Relaxed structures from a DFT study of As on Al's site in LaAlO3 (R-3c)

They can include metastable forms and reference structures, such as a clean host or a free molecule. Learned potentials proposed many of the starting structures, and made any amorphous part.

A periodic cell (Al39AsLa40O120), relaxed in r2SCAN:
200
Lattice="-2.6844 -4.6495 13.1107 8.0532 7.7492 8.7405 -13.4219 1.5498 4.3702" pbc="T T T"
O 1.452 2.361 3.178
La 0.002 -0.006 3.311
O -1.242 2.144 3.277
O -2.807 -0.083 3.409
Al -2.691 1.549 4.369
Al -8.049 1.554 4.36
O -9.509 0.944 5.431
O 1.233 0.932 5.443
O -2.595 3.165 5.365
O 2.753 3.163 5.368
O -4.145 0.969 5.455
La -5.375 3.106 5.457
La -0.002 3.098 5.466
O -6.828 0.723 5.564
O -1.451 0.729 5.559
Al -5.368 0.003 6.549
Al 2.677 4.644 6.545
Al -0.002 -0.001 6.556
O -9.253 -0.747 7.521
O -3.901 -0.714 7.516
O -6.611 3.91 7.541
O -1.243 3.918 7.55
O 4.123 3.907 7.543
La -2.688 1.546 7.635
La -8.052 1.551 7.641
O -9.295 3.713 7.65
O -3.927 3.699 7.637
O 1.438 3.711 7.648
La 5.34 6.174 7.63
O -6.59 -0.95 7.662
O -1.234 -0.936 7.659
O -5.456 1.484 7.739
O -0.08 1.49 7.725
O 2.612 6.131 7.723
O -10.769 1.473 7.769
Al -2.693 -1.542 8.724
Al -10.735 3.099 8.742
Al -5.371 3.098 8.727
Al -0.001 3.097 8.732
O -13.349 0.06 9.743
O -7.991 0.073 9.727
O -2.617 0.066 9.738
O -5.281 4.713 9.702
O 0.077 4.703 9.741
O -4.178 -2.123 9.757
La -10.737 0.003 9.837
La -5.385 0.016 9.82
La -0.008 0.014 9.822
O -6.813 2.497 9.828
O -1.44 2.48 9.814
La -8.063 4.648 9.822
La -2.682 4.64 9.816
La 2.675 4.645 9.824
O 1.208 7.138 9.791
O -1.466 -2.371 9.927
O -9.497 2.305 9.947
O -4.127 2.292 9.922
O 1.239 2.275 9.915
O -1.459 6.914 9.928
O 6.44 7.178 9.875
O 3.849 6.896 9.958
Al 2.683 1.548 10.918
Al -8.059 1.55 10.925
Al -2.684 1.556 10.915
Al -5.374 6.145 10.886
Al 0.005 6.193 10.911
Al 5.323 6.181 10.947
O -3.945 -3.765 11.76
O -11.97 0.823 11.91
O -6.616 0.811 11.909
O -1.244 0.804 11.906
O -3.91 5.422 11.89
O 1.456 5.471 11.907
La -8.063 -1.551 12.016
La -2.687 -1.507 11.992
O -9.296 0.595 12.02
O -3.932 0.624 12.02
O 1.442 0.603 12.009
La -10.734 3.095 12.017
La -5.367 3.08 12.009
La 0.001 3.094 12.008
O -6.627 5.186 11.979
O 4.138 5.222 12.031
O -1.229 5.261 12.025
La -2.649 7.703 12.002
La 2.679 7.746 12.018
O -10.822 -1.621 12.105
O -5.448 -1.603 12.103
O -0.089 -1.615 12.112
O -8.148 3.011 12.129
O -2.741 3.026 12.104
O 2.591 3.032 12.1
O -5.495 7.522 12.094
O -0.076 7.687 12.092
Al -10.74 0.002 13.105
Al -5.38 0.01 13.107
Al 0 0.008 13.104
Al -8.055 4.637 13.103
Al -2.676 4.637 13.102
Al 2.685 4.644 13.103
O -7.983 -3.042 14.113
O -2.577 -2.865 14.104
O -10.647 1.615 14.105
O -5.322 1.625 14.099
O 0.098 1.633 14.08
O -2.601 6.244 14.107
O -7.972 6.261 14.093
O 2.768 6.265 14.103
La -5.409 -3.054 14.21
O -12.192 -0.577 14.177
O -6.828 -0.616 14.182
O -1.431 -0.536 14.228
La 2.68 1.549 14.19
La -8.058 1.553 14.199
La -2.693 1.566 14.195
O -9.498 4.041 14.197
O -4.124 4.022 14.187
O 1.241 4.051 14.187
La -5.365 6.16 14.214
La 0.006 6.196 14.191
La 5.366 6.199 14.201
O -9.512 -0.825 14.302
O -4.15 -0.765 14.324
O -6.813 3.845 14.303
O -1.44 3.829 14.296
O 3.914 3.82 14.295
O -4.107 8.397 14.457
Al -13.379 -1.535 15.256
Al -8.062 -1.548 15.295
Al -2.684 -1.498 15.319
Al -5.373 3.092 15.291
Al 0.004 3.094 15.282
Al -2.647 7.717 15.33
O -14.503 -2.533 16.315
O -11.909 -2.25 16.252
O -6.599 -2.271 16.28
O -3.931 2.349 16.283
O 1.443 2.344 16.263
O -9.296 2.371 16.291
O -6.585 7.018 16.271
O -9.267 -2.492 16.414
La -10.729 0 16.383
La -5.379 0.005 16.396
La 0.007 -0.006 16.381
O -1.244 2.148 16.377
O -6.617 2.165 16.392
La -8.048 4.631 16.386
La -2.672 4.628 16.385
La 2.682 4.643 16.368
O -8.133 -0.058 16.466
O -2.772 -0.07 16.508
O -5.438 4.579 16.47
O -0.065 4.572 16.48
O 5.293 4.588 16.461
O -3.872 6.761 16.459
Al -8.056 1.548 17.474
Al -2.686 1.545 17.479
Al 2.679 1.546 17.464
Al -5.362 6.188 17.483
Al -0.002 6.197 17.473
O 2.717 3.171 18.441
O -10.665 -1.489 18.484
O -7.976 3.155 18.482
O -2.603 3.162 18.464
O -6.824 5.584 18.543
O -1.466 5.594 18.545
La -13.407 -1.535 18.571
O -9.495 0.933 18.558
O -4.13 0.946 18.57
O 1.238 0.93 18.555
La -5.371 3.099 18.572
La -0.008 3.089 18.561
O -12.181 0.731 18.66
O -6.815 0.727 18.657
O -1.446 0.738 18.667
O -4.157 5.358 18.695
O 1.2 5.392 18.685
Al -8.054 4.647 19.648
Al 2.645 4.674 19.62
Al -10.736 0 19.66
Al -5.372 -0.002 19.659
Al -2.689 4.641 19.658
O -6.604 3.919 20.648
O -1.227 3.919 20.64
La -8.054 1.546 20.74
La -2.68 1.537 20.749
La -5.366 6.198 20.745
O -10.813 1.484 20.833
O -5.463 1.479 20.843
O -9.288 3.712 20.763
O -3.909 3.671 20.75
O 1.453 3.701 20.776
Al -5.364 3.096 21.837
Al -0.008 3.091 21.846
As 5.357 3.1 21.836
O -5.242 4.729 22.793
O -6.815 2.502 22.93
La -2.682 4.648 22.928
La -8.053 4.651 22.888
O -9.509 2.277 23.02

A periodic cell (Al15AsLa16O48, charge +2), relaxed in HSE06:
80
Lattice="-5.3688 3.0997 8.7405 -5.3688 -3.0997 -8.7405 0 -6.1993 8.7405" pbc="T T T"
La -5.369 -3.099 -5.397
Al -2.685 -1.55 -4.369
O -5.202 -4.644 -3.285
O -6.789 -2.459 -3.278
O -4.103 -2.179 -3.269
Al -5.369 -3.101 -2.187
La -5.356 -6.129 -1.114
O -6.647 -4.005 -1.104
O -3.96 -3.759 -1.093
La -7.995 -1.598 -1.112
O -5.513 -1.558 -1.084
La -2.759 -1.575 -1.112
Al -2.685 -4.649 0.001
Al -5.369 -0.001 0.001
As 0 0 0.002
O -5.155 -7.81 1.038
O -9.555 -0.912 1.049
O -6.776 -5.576 1.082
O -4.109 -5.286 1.106
O -7.891 -3.083 1.088
La -5.37 -3.098 1.108
O -2.512 -3.073 1.075
O -4.094 -0.907 1.097
O -6.808 -0.63 1.092
O -1.377 -0.552 1.061
Al -5.376 -6.17 2.208
Al -8.023 -1.561 2.208
Al -2.711 -1.571 2.209
O -6.629 -7.133 3.252
O -3.956 -6.84 3.27
O -5.554 -4.652 3.291
La -2.695 -4.654 3.284
La -8.054 -4.638 3.284
O -9.318 -2.467 3.258
O -3.949 -2.491 3.272
O -6.621 -2.18 3.283
O -1.262 -2.177 3.264
O -8.232 -0.009 3.271
La -5.361 -0.009 3.282
O -2.85 -0.013 3.278
Al -5.369 -3.099 4.372
Al -0.001 -3.1 4.371
Al -2.686 1.55 4.371
O -7.889 -6.187 5.464
La -5.377 -6.193 5.46
O -2.506 -6.19 5.472
O -9.477 -4.023 5.478
O -4.118 -4.021 5.459
O -6.79 -3.71 5.47
O -1.421 -3.732 5.484
La -2.688 -1.562 5.458
La -8.043 -1.547 5.457
O -5.186 -1.547 5.452
O -6.783 0.641 5.473
O -4.111 0.934 5.49
Al -8.028 -4.629 6.534
Al -2.715 -4.638 6.534
Al -5.364 -0.029 6.535
O -3.931 -5.569 7.65
O -6.645 -5.292 7.645
La -5.37 -3.099 7.633
O -6.631 -0.913 7.636
O -9.362 -5.649 7.682
O -1.184 -5.29 7.695
O -8.227 -3.127 7.668
O -2.848 -3.116 7.654
O -3.963 -0.623 7.66
O -5.584 1.611 7.706
Al -2.685 -1.55 8.741
O -5.226 -4.642 9.826
O -6.78 -2.441 9.835
O -4.092 -2.196 9.846
La -7.982 -4.625 9.854
La -2.744 -4.602 9.854
La -5.384 -0.073 9.856
Al -5.37 -3.099 10.928
O -6.636 -4.022 12.011
O -3.951 -3.742 12.02
O -5.538 -1.556 12.027
La -5.37 -3.099 14.139

A periodic cell (Al15AsLa16O48, charge +1, net moment 1 μB), relaxed in HSE06:
80
Lattice="-5.3688 3.0997 8.7405 -5.3688 -3.0997 -8.7405 0 -6.1993 8.7405" pbc="T T T"
La -5.367 -3.099 -5.434
O -5.206 -4.637 -3.3
O -6.779 -2.45 -3.29
O -4.095 -2.182 -3.27
Al -5.368 -3.1 -2.198
La -5.359 -6.133 -1.115
O -6.649 -4.008 -1.125
O -3.962 -3.76 -1.105
La -7.998 -1.594 -1.112
O -5.516 -1.563 -1.092
La -2.751 -1.573 -1.113
O -2.491 -3.062 1.038
O -5.093 -7.711 1.082
O -6.775 -5.588 1.051
O -4.094 -5.235 1.127
O -7.852 -3.11 1.095
La -5.367 -3.1 1.103
O -9.499 -1.006 1.097
O -4.132 -0.92 1.108
O -6.814 -0.618 1.071
O -1.48 -0.543 1.123
Al -5.368 -6.173 2.194
Al -8.029 -1.564 2.195
Al -2.707 -1.563 2.195
O -6.638 -7.16 3.22
O -1.24 -2.175 3.242
O -3.956 -6.805 3.305
O -5.588 -4.656 3.284
La -2.681 -4.654 3.277
La -8.058 -4.648 3.275
O -9.289 -2.493 3.284
O -3.935 -2.523 3.252
O -6.606 -2.153 3.273
O -8.251 0.004 3.253
La -5.367 0.004 3.275
O -2.886 -0.034 3.318
Al -5.368 -3.1 4.36
O -7.851 -6.166 5.402
La -5.373 -6.203 5.447
O -4.131 -4.047 5.447
O -1.447 -3.707 5.437
La -2.679 -1.554 5.446
La -8.054 -1.544 5.442
O -5.148 -1.544 5.437
O -6.781 0.606 5.417
O -2.487 -6.203 5.468
O -9.497 -4.023 5.48
O -6.802 -3.676 5.468
O -4.098 0.959 5.501
Al -8.029 -4.637 6.526
Al -2.708 -4.635 6.526
Al -5.369 -0.027 6.527
O -9.257 -5.656 7.597
O -3.923 -5.583 7.65
O -6.604 -5.279 7.614
O -1.238 -5.195 7.623
La -5.369 -3.1 7.617
O -2.885 -3.089 7.626
O -6.643 -0.966 7.594
O -5.643 1.512 7.639
O -8.246 -3.138 7.683
O -3.962 -0.611 7.67
Al -5.369 -6.2 8.731
Al -2.684 -1.55 8.73
Al -8.053 -1.55 8.731
La -7.986 -4.629 9.835
O -5.22 -4.637 9.814
La -2.738 -4.603 9.831
O -6.775 -2.44 9.825
O -4.089 -2.191 9.846
La -5.381 -0.067 9.837
Al -5.369 -3.099 10.92
O -6.642 -4.018 11.991
O -3.958 -3.751 12.01
O -5.531 -1.562 12.021
Al -8.053 -4.65 13.101
Al -2.684 -4.65 13.101
Al -5.368 0 13.101
La -5.368 -3.102 14.153
As -5.368 -3.1 17.471

A periodic cell (Al15AsLa16O48), relaxed in HSE06:
80
Lattice="-5.3688 3.0997 8.7405 -5.3688 -3.0997 -8.7405 0 -6.1993 8.7405" pbc="T T T"
La -5.369 -3.098 -5.464
O -5.208 -4.637 -3.298
O -6.779 -2.452 -3.288
O -4.096 -2.183 -3.27
Al -5.368 -3.1 -2.199
La -5.361 -6.146 -1.104
O -6.642 -4.013 -1.124
O -3.956 -3.749 -1.107
La -8.008 -1.584 -1.101
O -5.525 -1.561 -1.097
La -2.737 -1.567 -1.102
O -6.782 -5.603 1.041
O -2.476 -3.062 1.029
O -5.043 -7.631 1.136
O -4.088 -5.19 1.144
O -7.819 -3.14 1.115
La -5.367 -3.1 1.099
O -9.457 -1.095 1.146
O -4.173 -0.94 1.124
O -6.822 -0.609 1.059
O -1.577 -0.539 1.174
Al -5.36 -6.163 2.2
Al -8.025 -1.575 2.201
Al -2.718 -1.561 2.201
O -6.639 -7.177 3.213
O -1.22 -2.167 3.232
O -8.265 0.017 3.242
O -3.948 -6.767 3.344
La -8.066 -4.659 3.274
O -5.613 -4.652 3.283
La -2.667 -4.653 3.277
O -9.26 -2.515 3.325
O -3.923 -2.543 3.256
O -6.591 -2.13 3.274
La -5.371 0.018 3.273
O -2.92 -0.046 3.357
Al -5.368 -3.1 4.36
O -7.816 -6.154 5.363
La -5.368 -6.216 5.449
O -4.147 -4.07 5.446
O -1.476 -3.685 5.395
La -8.07 -1.544 5.444
O -5.124 -1.548 5.438
La -2.671 -1.544 5.448
O -6.789 0.567 5.378
O -2.472 -6.216 5.478
O -9.516 -4.031 5.489
O -6.814 -3.654 5.465
O -4.097 0.976 5.507
Al -8.018 -4.639 6.519
Al -2.712 -4.624 6.519
Al -5.377 -0.038 6.521
O -9.16 -5.661 7.544
O -6.563 -5.259 7.597
O -1.282 -5.107 7.573
La -5.369 -3.101 7.621
O -2.919 -3.059 7.605
O -6.648 -1.01 7.577
O -5.692 1.433 7.586
O -3.914 -5.592 7.662
O -8.261 -3.138 7.692
O -3.954 -0.596 7.681
Al -5.369 -6.199 8.731
Al -2.684 -1.55 8.731
Al -8.053 -1.55 8.731
As -5.368 3.097 8.731
La -8 -4.634 9.824
O -5.211 -4.639 9.818
La -2.728 -4.613 9.82
O -6.78 -2.451 9.827
O -4.096 -2.186 9.845
La -5.379 -0.055 9.827
Al -5.369 -3.1 10.921
O -6.641 -4.016 11.991
O -3.958 -3.749 12.009
O -5.528 -1.562 12.018
Al -8.053 -4.65 13.101
Al -2.684 -4.65 13.101
Al -5.369 0 13.101
La -5.367 -3.102 14.185

A periodic cell (Al15AsLa16O48, charge +2), relaxed in DD-RSH-CAM:
80
Lattice="-5.3688 3.0997 8.7405 -5.3688 -3.0997 -8.7405 0 -6.1993 8.7405" pbc="T T T"
La -5.368 -3.103 -5.401
Al -2.686 -1.55 -4.369
O -5.212 -4.645 -3.283
O -6.784 -2.449 -3.278
O -4.099 -2.186 -3.269
Al -5.369 -3.1 -2.186
La -5.357 -6.127 -1.11
O -6.651 -3.997 -1.102
O -3.963 -3.766 -1.092
La -8.002 -1.596 -1.111
O -5.505 -1.556 -1.084
La -2.75 -1.578 -1.112
Al -2.686 -4.65 0.001
Al -5.37 0 0.001
As -0.001 -0.001 0
O -5.164 -7.819 1.032
O -9.557 -0.898 1.044
O -6.77 -5.569 1.083
O -4.104 -5.296 1.107
O -7.899 -3.084 1.091
La -5.368 -3.105 1.104
O -2.52 -3.072 1.077
O -4.09 -0.9 1.099
O -6.804 -0.642 1.093
O -1.368 -0.554 1.055
Al -5.376 -6.164 2.212
Al -8.02 -1.565 2.213
Al -2.716 -1.575 2.213
O -6.631 -7.126 3.252
O -3.963 -6.848 3.27
O -5.544 -4.65 3.291
La -2.695 -4.656 3.282
La -8.053 -4.644 3.281
O -9.32 -2.461 3.261
O -3.956 -2.482 3.273
O -6.624 -2.187 3.283
O -1.268 -2.186 3.263
O -8.222 -0.01 3.269
La -5.362 0.001 3.283
O -2.842 -0.014 3.277
Al -5.37 -3.1 4.37
Al -0.001 -3.099 4.371
Al -2.686 1.549 4.371
O -7.898 -6.186 5.464
La -5.379 -6.196 5.458
O -2.516 -6.189 5.473
O -9.472 -4.016 5.479
O -4.116 -4.011 5.458
O -6.784 -3.714 5.469
O -1.418 -3.743 5.483
O -5.195 -1.551 5.451
La -2.681 -1.559 5.459
La -8.049 -1.54 5.46
O -6.777 0.647 5.471
O -4.108 0.922 5.49
Al -8.021 -4.626 6.527
Al -2.722 -4.635 6.53
Al -5.365 -0.037 6.53
O -3.934 -5.561 7.65
O -6.65 -5.3 7.643
La -5.369 -3.102 7.64
O -6.634 -0.908 7.637
O -9.373 -5.642 7.687
O -1.182 -5.299 7.699
O -8.218 -3.129 7.665
O -2.839 -3.115 7.651
O -3.969 -0.632 7.658
O -5.575 1.618 7.709
Al -2.686 -1.55 8.742
O -5.234 -4.643 9.827
O -6.776 -2.432 9.836
O -4.09 -2.2 9.845
La -7.984 -4.625 9.855
La -2.741 -4.6 9.854
La -5.381 -0.064 9.853
Al -5.37 -3.1 10.928
O -6.642 -4.01 12.013
O -3.956 -3.749 12.021
O -5.527 -1.555 12.027
La -5.369 -3.105 14.146

A periodic cell (Al15AsLa16O48, charge +1, net moment 1 μB), relaxed in DD-RSH-CAM:
80
Lattice="-5.3688 3.0997 8.7405 -5.3688 -3.0997 -8.7405 0 -6.1993 8.7405" pbc="T T T"
La -5.367 -3.096 -5.432
O -5.21 -4.638 -3.3
O -6.778 -2.447 -3.29
O -4.093 -2.186 -3.27
Al -5.368 -3.1 -2.198
La -5.356 -6.132 -1.116
O -6.649 -4.006 -1.124
O -3.962 -3.761 -1.105
La -7.998 -1.593 -1.114
O -5.514 -1.562 -1.093
La -2.748 -1.57 -1.115
O -2.499 -3.064 1.042
O -5.106 -7.71 1.084
O -6.773 -5.582 1.054
O -4.091 -5.244 1.122
O -7.862 -3.108 1.091
La -5.369 -3.103 1.101
O -9.491 -0.996 1.099
O -4.127 -0.915 1.104
O -6.809 -0.624 1.074
O -1.475 -0.556 1.125
Al -5.367 -6.169 2.196
Al -8.026 -1.567 2.197
Al -2.711 -1.564 2.197
O -6.64 -7.15 3.224
O -1.246 -2.18 3.245
O -3.956 -6.813 3.3
O -5.577 -4.654 3.284
La -2.681 -4.653 3.276
La -8.055 -4.646 3.275
O -9.296 -2.487 3.281
O -3.941 -2.514 3.254
O -6.61 -2.163 3.274
O -8.242 0.001 3.256
La -5.364 0.004 3.275
O -2.877 -0.031 3.315
Al -5.368 -3.1 4.36
O -7.86 -6.169 5.406
La -5.373 -6.204 5.446
O -4.126 -4.037 5.447
O -1.441 -3.713 5.44
La -2.682 -1.554 5.447
La -8.054 -1.547 5.445
O -5.16 -1.546 5.437
O -6.781 0.614 5.421
O -2.495 -6.2 5.465
O -9.491 -4.019 5.476
O -6.795 -3.686 5.467
O -4.098 0.95 5.497
Al -8.026 -4.636 6.523
Al -2.71 -4.633 6.524
Al -5.37 -0.03 6.525
O -9.261 -5.644 7.596
O -3.928 -5.576 7.647
O -6.61 -5.284 7.617
O -1.246 -5.203 7.621
La -5.369 -3.097 7.62
O -2.875 -3.092 7.629
O -6.646 -0.956 7.598
O -5.63 1.51 7.637
O -8.238 -3.136 7.679
O -3.964 -0.618 7.667
Al -5.368 -6.2 8.73
Al -8.053 -1.55 8.731
Al -2.684 -1.55 8.73
La -7.989 -4.629 9.835
O -5.223 -4.638 9.814
La -2.737 -4.608 9.833
O -6.775 -2.44 9.825
O -4.087 -2.194 9.845
La -5.381 -0.069 9.837
Al -5.369 -3.099 10.919
O -6.644 -4.014 11.991
O -3.959 -3.753 12.01
O -5.526 -1.562 12.021
Al -8.053 -4.65 13.101
Al -2.684 -4.65 13.101
Al -5.368 0 13.101
La -5.37 -3.103 14.152
As -5.369 -3.1 17.471

A periodic cell (Al15AsLa16O48), relaxed in DD-RSH-CAM:
80
Lattice="-5.3688 3.0997 8.7405 -5.3688 -3.0997 -8.7405 0 -6.1993 8.7405" pbc="T T T"
La -5.371 -3.096 -5.461
O -5.213 -4.637 -3.295
O -6.776 -2.448 -3.287
O -4.094 -2.19 -3.271
Al -5.368 -3.1 -2.199
La -5.361 -6.145 -1.104
O -6.642 -4.009 -1.123
O -3.958 -3.753 -1.108
La -8.006 -1.587 -1.103
O -5.519 -1.56 -1.099
La -2.738 -1.568 -1.103
O -6.781 -5.597 1.042
O -2.483 -3.064 1.032
O -5.053 -7.631 1.139
O -4.086 -5.194 1.141
O -7.826 -3.141 1.115
La -5.368 -3.099 1.1
O -9.451 -1.087 1.148
O -4.171 -0.935 1.123
O -6.819 -0.613 1.059
O -1.573 -0.55 1.174
Al -5.359 -6.163 2.2
Al -8.026 -1.576 2.2
Al -2.718 -1.559 2.201
O -6.642 -7.168 3.217
O -1.225 -2.173 3.235
O -8.258 0.016 3.244
O -3.949 -6.772 3.344
La -8.064 -4.659 3.274
O -5.602 -4.652 3.281
La -2.667 -4.655 3.276
O -9.264 -2.509 3.326
O -3.926 -2.535 3.256
O -6.596 -2.137 3.273
La -5.371 0.015 3.275
O -2.914 -0.044 3.355
Al -5.369 -3.1 4.36
O -7.822 -6.156 5.365
La -5.367 -6.215 5.447
O -4.141 -4.061 5.447
O -1.474 -3.689 5.394
La -8.066 -1.546 5.445
O -5.133 -1.549 5.439
La -2.674 -1.54 5.448
O -6.787 0.573 5.378
O -2.48 -6.216 5.477
O -9.512 -4.026 5.487
O -6.81 -3.665 5.464
O -4.096 0.97 5.503
Al -8.018 -4.64 6.52
Al -2.711 -4.623 6.519
Al -5.377 -0.037 6.521
O -9.162 -5.652 7.544
O -6.566 -5.265 7.599
O -1.288 -5.114 7.571
La -5.371 -3.098 7.62
O -2.912 -3.059 7.606
O -6.651 -1.004 7.58
O -5.681 1.433 7.582
O -3.919 -5.585 7.662
O -8.255 -3.136 7.69
O -3.957 -0.602 7.68
Al -5.369 -6.2 8.731
Al -8.053 -1.55 8.731
Al -2.684 -1.55 8.73
As -5.368 3.097 8.731
La -8 -4.63 9.825
O -5.216 -4.639 9.82
La -2.727 -4.615 9.823
O -6.777 -2.447 9.828
O -4.094 -2.192 9.844
La -5.378 -0.058 9.826
Al -5.369 -3.101 10.921
O -6.642 -4.011 11.992
O -3.96 -3.753 12.008
O -5.522 -1.562 12.016
Al -8.053 -4.65 13.101
Al -2.684 -4.65 13.101
Al -5.369 0 13.101
La -5.368 -3.102 14.181
